Relaxed structures: Na2NbOsO6

In Na2NbOsO6, every Nb atom was replaced by V or Ta. Each began in the structure of Na2NbOsO6, and the atoms and the lattice relaxed within its symmetry.

Na2VOsO6 (R-3m), held on the lattice of Na2NbOsO6, relaxed in PBEsol (Quantum ESPRESSO):
{"group": "R-3m", "cell": {"a": 5.463, "c": 13.411}, "sites": [["Na", "6c", 0, 0, 0.25], ["O", "18h", 0.001, 0.5005, 0.2497], ["Os", "3a", 0, 0, 0], ["V", "3b", 0, 0, 0.5]]}
